Relaxed structures: RbAgI2

One point defect at a time was put into RbAgI2: Rb vacancy; Ag vacancy; Ag interstitial. The perfect cell has 36 atoms. Its lattice was held, and the atoms relaxed.

RbAgI2 (I-4m2), relaxed in r2SCAN:
{"group": "I-4m2", "cell": {"a": 4.546, "c": 15.246}, "sites": [["Ag", "2d", 0, 0.5, 0.75], ["I", "4e", 0, 0, 0.3634], ["Rb", "2a", 0, 0, 0]]}

RbAgI2 (I-4m2), relaxed in r2SCAN+rVV10:
{"group": "I-4m2", "cell": {"a": 4.478, "c": 15.129}, "sites": [["Ag", "2d", 0, 0.5, 0.75], ["I", "4e", 0, 0, 0.3647], ["Rb", "2a", 0, 0, 0]]}

A neutral Rb vacancy in RbAgI2 (I-4m2), 36-atom cell, relaxed in r2SCAN:
{"group": "I-4m2", "cell": {"a": 13.639, "c": 15.246}, "sites": [["Ag", "2c", 0, 0.5, 0.25], ["Ag", "8h", 0.1663, 0.3337, 0.75], ["Ag", "8i", 0, 0.1657, 0.2469], ["I", "4e", 0, 0, 0.3628], ["I", "8i", 0, 0.3324, 0.362], ["I", "8i", 0, 0.3366, 0.6357], ["I", "16j", 0.1667, 0.1689, 0.8613], ["Rb", "8g", 0.167, 0.167, 0.5], ["Rb", "8i", 0, 0.3226, 0.0021]]}

A neutral Rb vacancy in RbAgI2 (I-4m2), 36-atom cell, relaxed in PBEsol:
{"group": "I-4m2", "cell": {"a": 13.479, "c": 14.787}, "sites": [["Ag", "2c", 0, 0.5, 0.25], ["Ag", "8h", 0.1666, 0.3334, 0.75], ["Ag", "8i", 0, 0.1656, 0.247], ["I", "4e", 0, 0, 0.3624], ["I", "8i", 0, 0.3323, 0.3614], ["I", "8i", 0, 0.336, 0.6363], ["I", "16j", 0.1658, 0.1684, 0.8617], ["Rb", "8g", 0.1674, 0.1674, 0.5], ["Rb", "8i", 0, 0.3235, 0.0023]]}

A neutral Rb vacancy in RbAgI2 (I-4m2), 36-atom cell, relaxed in r2SCAN+rVV10:
{"group": "I-4m2", "cell": {"a": 13.434, "c": 15.129}, "sites": [["Ag", "2c", 0, 0.5, 0.25], ["Ag", "8h", 0.1665, 0.3335, 0.75], ["Ag", "8i", 0, 0.1652, 0.247], ["I", "4e", 0, 0, 0.3644], ["I", "8i", 0, 0.3322, 0.3631], ["I", "8i", 0, 0.3367, 0.6344], ["I", "16j", 0.1654, 0.1686, 0.863], ["Rb", "8g", 0.1673, 0.1673, 0.5], ["Rb", "8i", 0, 0.3243, 0.0032]]}

A neutral Ag vacancy in RbAgI2 (I-4m2), 36-atom cell, relaxed in r2SCAN:
{"group": "I-4m2", "cell": {"a": 13.639, "c": 15.246}, "sites": [["Ag", "8h", 0.1662, 0.3338, 0.75], ["Ag", "8i", 0, 0.17, 0.2513], ["I", "4e", 0, 0, 0.3612], ["I", "8i", 0, 0.3285, 0.367], ["I", "8i", 0, 0.3351, 0.6375], ["I", "16j", 0.164, 0.1671, 0.8626], ["Rb", "2a", 0, 0, 0], ["Rb", "8g", 0.1657, 0.1657, 0.5], ["Rb", "8i", 0, 0.3365, 0.0107]]}

A neutral Ag vacancy in RbAgI2 (I-4m2), 36-atom cell, relaxed in PBEsol:
{"group": "I-4m2", "cell": {"a": 13.479, "c": 14.787}, "sites": [["Ag", "8g", 0.1658, 0.1658, 0.5], ["Ag", "8i", 0, 0.3307, 0.0011], ["I", "4f", 0, 0.5, 0.1113], ["I", "8i", 0, 0.1644, 0.3872], ["I", "8i", 0, 0.1711, 0.1169], ["I", "16j", 0.1635, 0.3328, 0.6121], ["Rb", "2d", 0, 0.5, 0.75], ["Rb", "8h", 0.1657, 0.3343, 0.25], ["Rb", "8i", 0, 0.1639, 0.7624]]}

A neutral Ag vacancy in RbAgI2 (I-4m2), 36-atom cell, relaxed in r2SCAN+rVV10:
{"group": "I-4m2", "cell": {"a": 13.434, "c": 15.129}, "sites": [["Ag", "8h", 0.1656, 0.3344, 0.75], ["Ag", "8i", 0, 0.1705, 0.2512], ["I", "4e", 0, 0, 0.3621], ["I", "8i", 0, 0.3327, 0.3641], ["I", "8i", 0, 0.3354, 0.635], ["I", "16j", 0.1633, 0.1674, 0.8638], ["Rb", "2a", 0, 0, 0], ["Rb", "8g", 0.1662, 0.1662, 0.5], ["Rb", "8i", 0, 0.3356, 0.0094]]}

A neutral Ag interstitial in RbAgI2 (I-4m2), 36-atom cell, spin-polarized, relaxed in r2SCAN:
{"group": "I-4m2", "cell": {"a": 13.639, "c": 15.246}, "sites": [["Ag", "2c", 0, 0.5, 0.25], ["Ag", "2d", 0, 0.5, 0.75], ["Ag", "8h", 0.152, 0.348, 0.25], ["Ag", "8i", 0, 0.1599, 0.7432], ["I", "4e", 0, 0, 0.1358], ["I", "8i", 0, 0.3262, 0.1178], ["I", "8i", 0, 0.3287, 0.856], ["I", "16j", 0.1609, 0.1739, 0.3607], ["Rb", "2b", 0, 0, 0.5], ["Rb", "8g", 0.1672, 0.1672, 0], ["Rb", "8i", 0, 0.3306, 0.5164]]}

A neutral Ag interstitial in RbAgI2 (I-4m2), 36-atom cell, spin-polarized, relaxed in PBEsol:
{"group": "I-4m2", "cell": {"a": 13.479, "c": 14.787}, "sites": [["Ag", "2c", 0, 0.5, 0.25], ["Ag", "2d", 0, 0.5, 0.75], ["Ag", "8h", 0.1529, 0.3471, 0.25], ["Ag", "8i", 0, 0.16, 0.7427], ["I", "4e", 0, 0, 0.1362], ["I", "8i", 0, 0.3282, 0.1187], ["I", "8i", 0, 0.3283, 0.8556], ["I", "16j", 0.1601, 0.1741, 0.3603], ["Rb", "2b", 0, 0, 0.5], ["Rb", "8g", 0.1675, 0.1675, 0], ["Rb", "8i", 0, 0.3301, 0.5175]]}

A neutral Ag interstitial in RbAgI2 (I-4m2), 36-atom cell, spin-polarized, relaxed in r2SCAN+rVV10:
{"group": "I-4m2", "cell": {"a": 13.434, "c": 15.129}, "sites": [["Ag", "2c", 0, 0.5, 0.25], ["Ag", "2d", 0, 0.5, 0.75], ["Ag", "8h", 0.1523, 0.3477, 0.25], ["Ag", "8i", 0, 0.1593, 0.7428], ["I", "4e", 0, 0, 0.1345], ["I", "8i", 0, 0.3256, 0.1169], ["I", "8i", 0, 0.3283, 0.857], ["I", "16j", 0.161, 0.1742, 0.3621], ["Rb", "2b", 0, 0, 0.5], ["Rb", "8g", 0.1673, 0.1673, 0], ["Rb", "8i", 0, 0.3312, 0.5153]]}
